Relaxed structures: CsBrF6

Films of CsBrF6 with (11-20) faces were cut to different thicknesses. Each has the bulk's composition, and bare surfaces. The in-plane lattice was held at the bulk's, and all atoms relaxed.

CsBrF6 (R-3), relaxed in PBEsol (Quantum ESPRESSO):
{"group": "R-3", "cell": {"a": 7.983, "c": 8.02}, "sites": [["Br", "3a", 0, 0, 0], ["Cs", "3b", 0, 0, 0.5], ["F", "18f", 0.0685, 0.8521, 0.1386]]}

The (11-20) surface of CsBrF6 (R-3), 4.0 Å film, relaxed in PBEsol (Quantum ESPRESSO):
8
Lattice="5.3259 0.0021 0 -1.306 6.9343 0 0 0 15.9039" pbc="T T F"
F 3.576 2.736 6.61
F 0.54 4.145 6.665
F 3.752 5.146 7.885
Cs 2.663 0.001 7.952
F 0.268 1.791 8.019
Br -0.653 3.467 7.952
F 3.48 2.791 9.239
F 0.444 4.201 9.294

The (11-20) surface of CsBrF6 (R-3), 8.0 Å film, relaxed in PBEsol (Quantum ESPRESSO):
16
Lattice="5.3259 0.0021 0 -1.306 6.9343 0 0 0 19.8842" pbc="T T F"
F 3.729 2.74 6.432
F 0.719 3.961 6.731
F 3.877 5.165 7.562
Br 4.661 3.464 7.859
F 0.129 1.755 8.123
Cs 1.368 6.916 8.143
F 3.224 2.939 9.022
F 0.319 4.208 9.335
F 3.048 6.195 10.549
F 1.449 0.53 10.862
Cs 1.999 3.487 11.741
F 4.543 1.715 11.761
Br 0.012 0.006 12.025
F -0.51 5.238 12.323
F 2.648 6.442 13.154
F 0.944 0.729 13.452

The (11-20) surface of CsBrF6 (R-3), 11.9 Å film, relaxed in PBEsol (Quantum ESPRESSO):
24
Lattice="5.3259 0.0021 0 -1.306 6.9343 0 0 0 23.8645" pbc="T T F"
F 3.697 2.738 6.488
F 0.702 3.968 6.74
F 3.878 5.171 7.622
Br 4.666 3.463 7.902
Cs 1.36 6.921 8.038
F 0.138 1.75 8.136
F 3.26 2.939 9.085
F 0.352 4.197 9.349
F 3.056 6.215 10.475
F 1.44 0.463 10.797
F 4.581 1.708 11.625
Br 0 0 11.932
Cs 2.01 3.468 11.932
F -0.561 5.229 12.24
F 2.58 6.474 13.068
F 0.964 0.721 13.389
F 3.668 2.739 14.515
F 0.76 3.997 14.779
F 3.882 5.186 15.728
Cs 2.66 0.015 15.826
Br -0.646 3.473 15.963
F 0.142 1.766 16.243
F 3.318 2.969 17.125
F 0.323 4.198 17.377
